Crystal record: AuCuSnBi (P2/m)

The starting structure is that of SnCu (P6_3/mmc), with 1/2 of the Sn replaced by Bi and 1/2 of the Cu replaced by Au in one ordered arrangement.

Method
The geometry is from PBE (Quantum ESPRESSO, 60 Ry cutoff) under symmetry constraints. Values from the machine-learned potential MACE-MPA-0 follow a separate relaxation.

Computing times, on virtual CPUs of a shared server
Method | k-points | One run
PBE (Quantum ESPRESSO) | 7×8×5 | 5.2 min on 16 CPUs
MACE-MPA-0 | n/a | under 1 s on 1 CPU
One run is the wall time to compute the 8-atom cell from scratch, at fixed geometry with those k-points, plus any analysis of its bands, orbitals and charges, which differs between methods.

The density of states is a broadened average over interpolated bands, and can be 20% or more from the value at the Fermi level itself. The k-mesh alone can make changes of about 3% in the density of states, so its trend here is hardly resolved.

Structure
The crystal is monoclinic (P2/m). Its primitive cell in POSCAR format:
AuCuSnBi
1.0
0 -0.008 5.3519
4.4466 0 0
0 7.6998 -0.0003
Cu Sn Au Bi
2 2 2 2
Direct
0 0 0
0 0.5 0.5
0.2346 0.5 0.8341
0.7654 0.5 0.1659
0.5 0 0
0.5 0.5 0.5
0.7747 0 0.6688
0.2253 0 0.3312

Stability
At 0 K, MACE-MPA-0 finds no imaginary vibration in a supercell of 32 atoms.

Properties
Method | Formation energy (eV/atom) | Volume per atom (Å³) | Bulk modulus (GPa) | Density of states at E_F (states/eV per atom)
PBE | −0.042 | 22.90 | n/a | 0.41
MACE-MPA-0 | −0.052 | 22.87 | 67 | n/a

It has no band gap in PBE.